Relaxed structures: In3Ga2AlN6

In In3Ga2AlN6, one Ga atom in 4 (site 1 of 2) was replaced by Si, Cd or Pb. All runs used one cell of 24 atoms, in which the atoms and the lattice relaxed.

In3Ga2AlN6 (R3), relaxed in PBEsol:
{"group": "R3", "cell": {"a": 5.781, "c": 16.441}, "sites": [["Al", "3a", 0, 0, 0.5014], ["Ga", "3a", 0, 0, 0.1675], ["Ga", "3a", 0, 0, 0.8351], ["In", "9b", 0.0023, 0.3346, 0.3345], ["N", "3a", 0, 0, 0.2841], ["N", "3a", 0, 0, 0.6153], ["N", "3a", 0, 0, 0.952], ["N", "9b", 0.0008, 0.3261, 0.4665]]}

In3Ga2AlN6 (R3), relaxed in r2SCAN+rVV10:
{"group": "R3", "cell": {"a": 5.773, "c": 16.429}, "sites": [["Al", "3a", 0, 0, 0.4984], ["Ga", "3a", 0, 0, 0.1648], ["Ga", "3a", 0, 0, 0.8324], ["In", "9b", 0.0011, 0.3321, 0.3322], ["N", "3a", 0, 0, 0.0481], ["N", "3a", 0, 0, 0.385], ["N", "3a", 0, 0, 0.7161], ["N", "9b", 0.0086, 0.3411, 0.2001]]}

Si substituting for Ga (site 1 of 2) in In3Ga2AlN6 (R3), 1 in 4, relaxed in r2SCAN:
24
Lattice="-5.7641 0 0 -2.8821 -4.9919 0 2.8821 -1.664 10.9987" pbc="T T T"
N -5.764 -3.328 0.832
N -2.882 -1.664 0.844
N -2.882 -4.992 0.952
Si -2.882 -4.992 2.697
Ga -5.764 -3.328 2.728
Al -2.882 -1.664 2.69
N -6.906 -5.102 3.249
N -3.657 -3.43 3.249
N -0.965 -1.452 3.249
In -0.991 -4.992 5.476
In -3.827 -3.354 5.476
In -0.946 -1.637 5.476
N 0 -3.328 6.288
N -2.882 -1.664 6.285
N -2.882 -4.992 6.388
Al -2.882 -4.992 8.244
Ga 0 -3.328 8.225
Ga -2.882 -1.664 8.213
N -1.003 -4.998 8.816
N -3.816 -3.362 8.816
N -0.945 -1.624 8.816
In -0.953 -4.997 10.983
In 1.922 -3.319 10.983
In -0.969 -1.668 10.983

Si substituting for Ga (site 1 of 2) in In3Ga2AlN6 (R3), 1 in 4, relaxed in PBEsol:
24
Lattice="-5.7565 0 0 -2.8782 -4.9852 0 2.8782 -1.6617 10.9882" pbc="T T T"
N -5.756 -3.323 0.825
N -2.878 -1.662 0.843
N -2.878 -4.985 0.948
Si -2.878 -4.985 2.698
Ga -5.756 -3.323 2.724
Al -2.878 -1.662 2.696
N -6.89 -5.079 3.249
N -3.669 -3.427 3.249
N -0.954 -1.464 3.249
In -0.99 -4.986 5.469
In -3.822 -3.35 5.469
In -0.944 -1.635 5.469
N 0 -3.323 6.279
N -2.878 -1.662 6.276
N -2.878 -4.985 6.38
Al -2.878 -4.985 8.242
Ga 0 -3.323 8.218
Ga -2.878 -1.662 8.208
N -0.997 -4.991 8.808
N -3.813 -3.353 8.808
N -0.946 -1.626 8.808
In -0.951 -4.99 10.97
In 1.918 -3.314 10.97
In -0.968 -1.667 10.97

Si substituting for Ga (site 1 of 2) in In3Ga2AlN6 (R3), 1 in 4, relaxed in r2SCAN+rVV10:
24
Lattice="-5.7472 0 0 -2.8736 -4.9772 0 2.8736 -1.6591 10.9835" pbc="T T T"
N -5.747 -3.318 0.833
N -2.874 -1.659 0.845
N -2.874 -4.977 0.951
Si -2.874 -4.977 2.693
Ga -5.747 -3.318 2.726
Al -2.874 -1.659 2.688
N -6.883 -5.082 3.244
N -3.652 -3.42 3.244
N -0.959 -1.453 3.244
In -0.988 -4.977 5.466
In -3.817 -3.344 5.466
In -0.943 -1.633 5.466
N 0 -3.318 6.282
N -2.874 -1.659 6.278
N -2.874 -4.977 6.38
Al -2.874 -4.977 8.233
Ga 0 -3.318 8.215
Ga -2.874 -1.659 8.202
N -1 -4.983 8.803
N -3.805 -3.351 8.803
N -0.942 -1.62 8.803
In -0.95 -4.982 10.965
In -3.831 -3.309 10.965
In -0.966 -1.663 10.965

Cd substituting for Ga (site 1 of 2) in In3Ga2AlN6 (R3), 1 in 4, spin-polarized, relaxed in r2SCAN:
24
Lattice="-5.855 0 0 -2.9275 -5.0706 0 2.9275 -1.6902 11.0141" pbc="T T T"
N -2.927 -5.071 0.574
N -5.855 -3.38 0.817
N -2.927 -1.69 0.841
Al -2.927 -1.69 2.747
Cd -2.927 -5.071 2.791
Ga -5.855 -3.38 2.769
N -6.572 -5.106 3.368
N -4.002 -3.138 3.368
N -1.136 -1.897 3.368
In -6.811 -5.08 5.497
In -3.905 -3.359 5.497
In -0.994 -1.703 5.497
N -2.927 -5.071 6.312
N 0 -3.38 6.32
N -2.927 -1.69 6.363
Al -2.927 -5.071 8.204
Ga 0 -3.38 8.233
Ga -2.927 -1.69 8.279
N -1.038 -5.052 8.79
N -3.888 -3.443 8.79
N -0.929 -1.645 8.79
In -0.994 -5.035 10.98
In -3.925 -3.414 10.98
In -0.936 -1.692 10.98

Cd substituting for Ga (site 1 of 2) in In3Ga2AlN6 (R3), 1 in 4, spin-polarized, relaxed in PBEsol:
24
Lattice="-5.8394 0 0 -2.9197 -5.0571 0 2.9197 -1.6857 11.0132" pbc="T T T"
N -2.92 -5.057 0.595
N -5.839 -3.371 0.815
N -2.92 -1.686 0.837
Al -2.92 -1.686 2.748
Cd -2.92 -5.057 2.793
Ga -5.839 -3.371 2.768
N -6.566 -5.09 3.369
N -3.988 -3.142 3.369
N -1.124 -1.883 3.369
In -6.794 -5.066 5.49
In -3.894 -3.351 5.49
In -0.991 -1.697 5.49
N -2.92 -5.057 6.31
N 0 -3.371 6.319
N -2.92 -1.686 6.361
Al -2.92 -5.057 8.206
Ga 0 -3.371 8.235
Ga -2.92 -1.686 8.28
N -1.031 -5.04 8.791
N -3.879 -3.43 8.791
N -0.929 -1.645 8.791
In -0.989 -5.026 10.975
In -3.912 -3.4 10.975
In -0.939 -1.687 10.975

Cd substituting for Ga (site 1 of 2) in In3Ga2AlN6 (R3), 1 in 4, spin-polarized, relaxed in r2SCAN+rVV10:
24
Lattice="-5.8386 0 0 -2.9193 -5.0564 0 2.9193 -1.6855 10.9925" pbc="T T T"
N -2.919 -5.056 0.578
N -5.839 -3.371 0.816
N -2.919 -1.685 0.84
Al -2.919 -1.685 2.741
Cd -2.919 -5.056 2.788
Ga -5.839 -3.371 2.763
N -6.554 -5.091 3.361
N -3.991 -3.131 3.361
N -1.132 -1.891 3.361
In -6.793 -5.066 5.484
In -3.894 -3.35 5.484
In -0.991 -1.697 5.484
N -2.919 -5.056 6.3
N 0 -3.371 6.309
N -2.919 -1.685 6.352
Al -2.919 -5.056 8.188
Ga 0 -3.371 8.218
Ga -2.919 -1.685 8.264
N -1.034 -5.038 8.772
N -3.877 -3.433 8.772
N -0.927 -1.641 8.772
In -0.991 -5.021 10.957
In -3.914 -3.404 10.957
In -0.934 -1.687 10.957

Pb substituting for Ga (site 1 of 2) in In3Ga2AlN6 (R3), 1 in 4, spin-polarized, relaxed in r2SCAN:
24
Lattice="-5.899 0 0 -2.9495 -5.1087 0 2.9495 -1.7029 11.0288" pbc="T T T"
N -2.949 -5.109 0.571
N -5.899 -3.406 0.804
N -2.949 -1.703 0.836
Ga -5.899 -3.406 2.747
Al -2.949 -1.703 2.732
Pb -2.949 -5.109 2.803
N -6.538 -5.145 3.386
N -4.073 -3.09 3.386
N -1.187 -1.982 3.386
In -6.852 -5.118 5.548
In -3.94 -3.375 5.548
In -1.006 -1.725 5.548
N -2.949 -5.109 6.31
N 0 -3.406 6.33
N -2.949 -1.703 6.373
Al -2.949 -5.109 8.204
Ga 0 -3.406 8.239
Ga -2.949 -1.703 8.284
N -1.049 -5.091 8.793
N -3.915 -3.471 8.793
N -0.935 -1.655 8.793
In -1.009 -5.06 10.973
In -3.962 -3.453 10.973
In -0.928 -1.704 10.973

Pb substituting for Ga (site 1 of 2) in In3Ga2AlN6 (R3), 1 in 4, spin-polarized, relaxed in PBEsol:
24
Lattice="-5.8867 0 0 -2.9434 -5.0981 0 2.9434 -1.6994 11.0234" pbc="T T T"
N -2.943 -5.098 0.567
N -5.887 -3.399 0.804
N -2.943 -1.699 0.833
Ga -5.887 -3.399 2.747
Al -2.943 -1.699 2.732
Pb -2.943 -5.098 2.797
N -6.544 -5.133 3.387
N -4.057 -3.101 3.387
N -1.173 -1.963 3.387
In -6.839 -5.107 5.544
In -3.931 -3.369 5.544
In -1.004 -1.72 5.544
N -2.943 -5.098 6.305
N 0 -3.399 6.326
N -2.943 -1.699 6.371
Al -2.943 -5.098 8.204
Ga 0 -3.399 8.238
Ga -2.943 -1.699 8.285
N -1.043 -5.081 8.791
N -3.909 -3.461 8.791
N -0.935 -1.655 8.791
In -1.008 -5.049 10.965
In -3.954 -3.446 10.965
In -0.925 -1.701 10.965

Pb substituting for Ga (site 1 of 2) in In3Ga2AlN6 (R3), 1 in 4, spin-polarized, relaxed in r2SCAN+rVV10:
24
Lattice="-5.8824 0 0 -2.9412 -5.0943 0 2.9412 -1.6981 11.0046" pbc="T T T"
N -2.941 -5.094 0.574
N -5.882 -3.396 0.803
N -2.941 -1.698 0.834
Ga -5.882 -3.396 2.741
Al -2.941 -1.698 2.726
Pb -2.941 -5.094 2.8
N -6.521 -5.13 3.378
N -4.062 -3.082 3.378
N -1.183 -1.977 3.378
In -6.833 -5.103 5.534
In -3.929 -3.366 5.534
In -1.003 -1.719 5.534
N -2.941 -5.094 6.296
N 0 -3.396 6.317
N -2.941 -1.698 6.361
Al -2.941 -5.094 8.187
Ga 0 -3.396 8.222
Ga -2.941 -1.698 8.268
N -1.045 -5.077 8.774
N -3.904 -3.461 8.774
N -0.933 -1.651 8.774
In -1.006 -5.046 10.948
In -3.951 -3.443 10.948
In -0.925 -1.7 10.948
